Relaxed structures: KEuAu2Al2

In KEuAu2Al2, every Eu atom was replaced by Sc, Sr, Y or Ba. Each began in the structure of KEuAu2Al2, and the atoms and the lattice relaxed within its symmetry.

KScAu2Al2 (Cm), held on the lattice of KEuAu2Al2, relaxed in PBE:
{"group": "Cm", "cell": {"a": 10.873, "b": 4.871, "c": 7.621, "beta": 133.73}, "sites": [["Al", "2a", 0.172, 0.5, 0.7554], ["Al", "2a", 0.3499, 0, 0.9177], ["Au", "2a", 0.1562, 0.5, 0.088], ["Au", "2a", 0.3902, 0, 0.3041], ["K", "2a", 0.4239, 0.5, 0.6704], ["Sc", "2a", 0.0077, 0, 0.2643]]}
